Orthorhombic CuInSn from first principles

CuInSn was built from CuInSn (P42/mmc) by rearranging the In and Sn atoms into a pattern of space group Fmm2.

Method
VASP relaxed the cell in r2SCAN, with PBE PAW potentials (Cu, In_d, Sn_d), a 500 eV cutoff, Gaussian smearing of 0.1 eV. A copy was also relaxed with PBEsol (Quantum ESPRESSO) and the machine-learned potential PET-OMAD-S.

Computing times, on virtual CPUs of a shared AMD EPYC server
Method | k-points | One run
r2SCAN (VASP) | 6×6×6 | not given
r2SCAN (GPAW) | 6×6×6 | 15 min on 8 CPUs
PBEsol (Quantum ESPRESSO) | 6×6×6 | not given
PET-OMAD-S | n/a | under 1 s on 1 CPU
One run is the wall time to compute the 12-atom cell from scratch, at fixed geometry with those k-points, plus any analysis of its bands, orbitals and charges, which differs between methods.

The density of states is a broadened average over interpolated bands, and can be 20% or more from the value at the Fermi level itself. The k-mesh alone can make changes of about 3% in the density of states, so its trend here is hardly resolved.

Structure
The crystal is orthorhombic (Fmm2). Its primitive cell in fractional coordinates:
a, b, c = 6.364, 6.364, 7.773 Å; α, β, γ = 114.27°, 114.27°, 89.76°
Cu 0.2497 0.7497 0.9984
Cu 0.7487 0.2487 0.9984
Cu 0.9962 0.0054 0.5016
Cu 0.5054 0.4962 0.5016
In 0.1252 0.1252 0.2504
In 0.6252 0.6252 0.2504
In 0.1272 0.6272 0.2544
In 0.3727 0.8727 0.7454
Sn 0.3746 0.3746 0.7492
Sn 0.8746 0.8746 0.7492
Sn 0.6226 0.1226 0.2452
Sn 0.878 0.378 0.7559

Properties
Formation energy (eV/atom): r2SCAN gives −0.010, PBEsol gives −0.034, PET-OMAD-S gives −0.026
Volume per atom (Å³): r2SCAN gives 21.37, PBEsol gives 20.85, PET-OMAD-S gives 21.01
Bulk modulus (GPa): PET-OMAD-S gives 64
Density of states within 0.4 eV of E_F (states/eV per atom): r2SCAN gives 0.33, PBEsol gives 0.35

It has no band gap in r2SCAN. r2SCAN-L in the program VASP has no result, as it failed a test of convergence.

Stability
At 0 K, PET-OMAD-S finds no imaginary vibration in a supercell of 48 atoms. In r2SCAN another ordering, of space group I-4m2, lies 9 meV/atom lower.